Relaxed structures: LaSbO4

Films of LaSbO4 with (010) faces were cut to different thicknesses. Each has the bulk's composition, and bare surfaces. Indices refer to the conventional cell of the ordered crystal (Pbcn). The in-plane lattice was held at the bulk's, and all atoms relaxed.

The (010) surface of LaSbO4 (Pbcn), 6.5 Å film, relaxed in PBEsol:
12
Lattice="5.1366 0 0 0 5.4057 0 0 0 17.589" pbc="T T F"
O 3.043 1.249 6.569
O 4.662 4.157 6.569
La 1.284 2.703 6.904
Sb 3.852 0 7.781
O 0.321 1.115 8.258
O 2.248 4.29 8.258
O 2.889 1.115 9.331
O 4.816 4.29 9.331
Sb 1.284 0 9.808
La 3.852 2.703 10.685
O 0.475 1.249 11.02
O 2.093 4.157 11.02

The (010) surface of LaSbO4 (Pbcn), 12.9 Å film, relaxed in PBEsol:
24
Lattice="5.1366 0 0 0 5.4057 0 0 0 24.0627" pbc="T T F"
O 3.036 1.236 6.588
O 4.668 4.17 6.588
La 1.284 2.703 6.873
Sb 3.852 0 7.819
O 0.335 1.137 8.26
O 2.234 4.268 8.26
O 2.912 1.088 9.357
O 4.793 4.318 9.357
Sb 1.284 0 9.717
La 3.852 2.703 10.921
O 0.592 1.173 11.105
O 1.977 4.232 11.105
O 3.16 1.53 12.957
O 4.545 3.876 12.957
La 1.284 0 13.141
Sb 3.852 2.703 14.345
O 0.343 1.615 14.706
O 2.225 3.791 14.706
O 2.903 1.565 15.803
O 4.802 3.84 15.803
Sb 1.284 2.703 16.244
La 3.852 0 17.19
O 0.468 1.467 17.475
O 2.1 3.938 17.475

The (010) surface of LaSbO4 (Pbcn), 19.4 Å film, relaxed in PBEsol:
36
Lattice="5.1366 0 0 0 5.4057 0 0 0 30.5363" pbc="T T F"
O 3.037 1.236 6.589
O 4.668 4.17 6.589
La 1.284 2.703 6.871
Sb 3.852 0 7.82
O 0.336 1.136 8.258
O 2.232 4.269 8.258
O 2.913 1.088 9.359
O 4.792 4.318 9.359
Sb 1.284 0 9.714
La 3.852 2.703 10.932
O 0.591 1.173 11.103
O 1.977 4.232 11.103
O 3.152 1.541 12.97
O 4.553 3.864 12.97
La 1.284 0 13.132
Sb 3.852 2.703 14.37
O 0.346 1.59 14.713
O 2.222 3.815 14.713
O 2.914 1.59 15.823
O 4.791 3.815 15.823
Sb 1.284 2.703 16.167
La 3.852 0 17.404
O 0.584 1.541 17.566
O 1.984 3.864 17.566
O 3.159 1.173 19.434
O 4.546 4.232 19.434
La 1.284 2.703 19.604
Sb 3.852 0 20.822
O 0.345 1.088 21.177
O 2.224 4.318 21.177
O 2.904 1.136 22.279
O 4.801 4.269 22.279
Sb 1.284 0 22.716
La 3.852 2.703 23.665
O 0.469 1.236 23.947
O 2.1 4.17 23.947
